Relaxed structures: VCoSi

Films of VCoSi with (010) faces were cut to different thicknesses. Each has the bulk's composition, and bare surfaces. The in-plane lattice was held at the bulk's, and all atoms relaxed.

The (010) surface of VCoSi (Pnma), 3.5 Å film, relaxed in PBEsol:
12
Lattice="6.751 0 0 0 5.8919 0 0 0 14.7599" pbc="T T F"
Si 6.392 1.743 6.196
Si 3.735 4.689 6.196
Co 3.93 1.24 6.46
Co 6.196 4.186 6.46
V 1.874 2.839 7.001
V 1.502 5.785 7.001
V 5.249 0.107 7.759
V 4.877 3.053 7.759
Co 0.555 1.706 8.3
Co 2.821 4.652 8.3
Si 3.016 1.203 8.563
Si 0.359 4.148 8.563

The (010) surface of VCoSi (Pnma), 5.3 Å film, relaxed in PBEsol:
18
Lattice="6.751 0 0 0 5.8919 0 0 0 16.5198" pbc="T T F"
Si 6.186 1.541 6.285
Si 3.94 4.487 6.285
Co 4 0.837 6.51
Co 6.127 3.783 6.51
V 1.476 0.061 6.655
V 1.9 3.007 6.655
V 5.376 0.075 8.26
Si 2.809 1.428 8.26
Co 0.483 2.071 8.26
V 4.75 3.021 8.26
Si 0.566 4.374 8.26
Co 2.892 5.017 8.26
V 1.476 0.061 9.865
V 1.9 3.007 9.865
Co 4 0.837 10.01
Co 6.127 3.783 10.01
Si 6.186 1.541 10.235
Si 3.94 4.487 10.235

The (010) surface of VCoSi (Pnma), 7.0 Å film, relaxed in PBEsol:
24
Lattice="6.751 0 0 0 5.8919 0 0 0 18.2797" pbc="T T F"
Si 6.202 1.567 6.271
Si 3.924 4.513 6.271
V 1.496 0.065 6.58
Co 3.883 0.945 6.642
V 1.879 3.011 6.58
Co 6.244 3.891 6.642
V 4.625 2.791 7.997
V 5.501 5.737 7.997
Co 0.432 2.152 8.249
Co 2.944 5.098 8.249
Si 2.528 1.441 8.365
Si 0.848 4.387 8.365
Si 5.903 1.505 9.915
Si 4.223 4.451 9.915
Co 3.807 0.794 10.03
Co 6.319 3.74 10.03
V 1.25 0.155 10.283
V 2.126 3.101 10.283
Co 0.507 2.001 11.638
Co 2.868 4.947 11.638
V 4.872 2.881 11.699
V 5.255 5.827 11.699
Si 2.827 1.379 12.008
Si 0.549 4.325 12.008

The (010) surface of VCoSi (Pnma), 8.8 Å film, relaxed in PBEsol:
30
Lattice="6.751 0 0 0 5.8919 0 0 0 20.0396" pbc="T T F"
Si 6.209 1.551 6.281
Si 3.917 4.497 6.281
V 1.485 0.04 6.641
Co 3.933 0.893 6.6
V 1.891 2.986 6.641
Co 6.193 3.838 6.6
V 4.661 2.854 8.059
V 5.466 5.8 8.059
Si 2.618 1.42 8.309
Co 0.422 2.096 8.273
Si 0.757 4.365 8.309
Co 2.953 5.042 8.273
V 1.172 0.217 10.02
Co 3.795 0.769 10.02
Si 5.832 1.542 10.02
V 2.203 3.163 10.02
Co 6.332 3.715 10.02
Si 4.295 4.488 10.02
Si 2.618 1.42 11.73
Si 0.757 4.365 11.73
Co 0.422 2.096 11.766
Co 2.953 5.042 11.766
V 4.661 2.854 11.981
V 5.466 5.8 11.981
V 1.485 0.04 13.399
Co 3.933 0.893 13.44
V 1.891 2.986 13.399
Co 6.193 3.838 13.44
Si 6.209 1.551 13.758
Si 3.917 4.497 13.758
